Magnetic moments of LiScNiF6 (P321)

The starting structure is that of LiZnInF6 (P321), with Zn replaced by Ni, and In replaced by Sc.

VASP relaxed the atoms and the lattice in PBE+U, with PBE PAW potentials (Li_sv, F, Sc_sv, Ni_pv), a 520 eV cutoff, Gaussian smearing of 0.05 eV, U = 6.2 eV on Ni d and 3×3×5 k-points along the computed cell's own vectors. r2SCAN was run once at that geometry, with no U, from the same starting spins. The spins are collinear and spin–orbit coupling is left out, so no moment has an orbital part. An atom's moment is the part within a sphere round it, so the atoms' moments needn't add up to the cell's. In a test, such moments on V to Ni lay typically 0.2 to 0.4 μB from measured ordered moments. In a test, a search of spin orders like the one below ended with antiparallel spins for three in four known antiferromagnets, and with parallel ones for seven in eight ferromagnets.

Computing times, on virtual CPUs of a shared Intel Xeon server
Method | k-points | Work | Runs | Total CPU time
PBE+U (VASP) | 3×3×5 | 1 cell of 27 atoms, relaxed | 3 | 1.9 h
r2SCAN (VASP) | 3×3×5 | 1 cell of 27 atoms, fixed geometry | 1 | 83 min
A total includes any relaxation, mostly from another method's geometry, and further runs for band edges, spin states, other properties or references, whose cells and meshes can differ.

The PBE+U formation energy is against the pure elements, each relaxed by the same method but with no U on Ni. It includes the fitted corrections of Wang et al. (2021) that the Materials Project uses: −0.462 eV for each F and −2.541 eV for each Ni. In a test on known compounds, such values lay typically 0.05 eV per atom from measured enthalpies, and over 0.18 in one case of ten. It doesn't show whether the crystal is stable against other compounds.

Property | Method and value
Net spin moment of the 27-atom cell | PBE+U gives 6.00 μB, r2SCAN gives 6.00 μB
Formation energy | PBE+U gives −3.377 eV/atom
Volume | PBE+U gives 11.74 Å³ per atom

In PBE+U the state given has parallel spins, and a gap at the computed k-points. Its spins started with sizes of 3 μB on Ni. The crystal was first relaxed from a start with parallel spins, and one other pattern of signs was then tried at that geometry. The first state is the one given. The other had antiparallel spins that don't cancel, with a net moment of 2.00 μB for this cell, and lay within 1 meV per atom of Ni of it, above or below. So small a difference leaves the true order open. The relaxation kept the symmetry of the atoms and their starting spins. Any distortions of under 0.02 Å were then averaged out.

The crystal is trigonal (P321). Its 27-atom cell in POSCAR format:
LiScNiF6
1.0
8.8744 0 0
-4.4372 7.6854 0
0 0 4.6459
Li F Sc Ni
3 18 3 3
Direct
0.6982 0 0.5
0 0.6982 0.5
0.3018 0.3018 0.5
0.1121 0.5664 0.2554
0.4336 0.5458 0.2554
0.5664 0.1121 0.7446
0.4542 0.8879 0.2554
0.5458 0.4336 0.7446
0.8879 0.4542 0.7446
0.1012 0.2239 0.2323
0.7761 0.8773 0.2323
0.2239 0.1012 0.7677
0.1227 0.8988 0.2323
0.8773 0.7761 0.7677
0.8988 0.1227 0.7677
0.4452 0.2127 0.2646
0.7873 0.2326 0.2646
0.2127 0.4452 0.7354
0.7674 0.5548 0.2646
0.2326 0.7873 0.7354
0.5548 0.7674 0.7354
0 0 0
0.3333 0.6667 0.4958
0.6667 0.3333 0.5042
0.3538 0 0
0 0.3538 0
0.6462 0.6462 0

Spin moments in μB, in the same order of atoms:
PBE+U: 0.00 0.00 0.00 0.02 0.02 0.02 0.02 0.02 0.02 0.02 0.02 0.02 0.02 0.02 0.02 0.02 0.02 0.02 0.02 0.02 0.02 0.00 0.01 0.01 1.85 1.85 1.85
r2SCAN: 0.00 0.00 0.00 0.03 0.03 0.03 0.03 0.03 0.03 0.03 0.03 0.03 0.03 0.03 0.03 0.03 0.03 0.03 0.03 0.03 0.03 0.00 0.01 0.01 1.78 1.78 1.78